Crystal record: ZnSnO3 (Ibam)

ZnSnO3 was built from ZnSiO3 (C2/c) by replacing Si by Sn.

Method
PBE: plane-wave DFT (VASP), gave the structure
PBE0@PBE: hybrid DFT (GPAW), at the PBE geometry
MACE-MPA-0: machine-learned potential, relaxed for itself
mBJ: DFT with a model potential (VASP), at the PBE geometry

Computing times, on virtual CPUs of a shared server
Method | k-points | One run
PBE (VASP) | 5×5×5 | not given
mBJ (VASP) | 5×5×5 | not given
PBE0@PBE (GPAW) | 3×3×3 | 15 min on 8 CPUs
MACE-MPA-0 | n/a | under 1 s on 1 CPU
One run is the wall time to compute the 20-atom cell from scratch, at fixed geometry with those k-points, plus any analysis of its bands, orbitals and charges, which differs between methods.

An atom moved by 0.9 Å as the cell relaxed, so its bonds may not be those that it was built with. A machine-learned potential finds that this structure, once disturbed, distorts and gains at least 24 meV per atom.

Structure
{"space_group": "Ibam (No. 72)", "abc_angstrom": [10.435, 11.401, 5.998], "angles": [90, 90, 90], "sites": [["O", "8f", 0.3447, 0, 0.25], ["O", "8j", 0.1095, 0.2612, 0], ["O", "8j", 0.3999, 0.3704, 0], ["Sn", "8j", 0.2148, 0.4055, 0], ["Zn", "8g", 0, 0.2019, 0.25]]}

Zn has 4 O at 2.00 Å; Sn has 4 O at 1.95 to 1.98 Å.

Properties
Property | Method and value
Band gap (eV) | PBE gives 1.43, PBE0@PBE gives 3.87, mBJ gives 3.23
Formation energy (eV/atom) | PBE gives −1.338, MACE-MPA-0 gives −1.495
Volume per atom (Å³) | PBE gives 17.84, MACE-MPA-0 gives 18.25
Harmonic-mean electron mass (m_e) | PBE gives 0.291, mBJ gives 0.443

In PBE the gap is direct; the valence edge is mainly O p. The force field rigid-ion Morse has no result, as it relaxes the parent to another structure.

Experiment
A sample of this composition has been made, with a cell that fits R3c (quoted by Fan et al., 2014).

Stability
At 0 K, MACE-MPA-0 finds it unstable, with imaginary vibration at the zone centre (down to 99i cm⁻¹).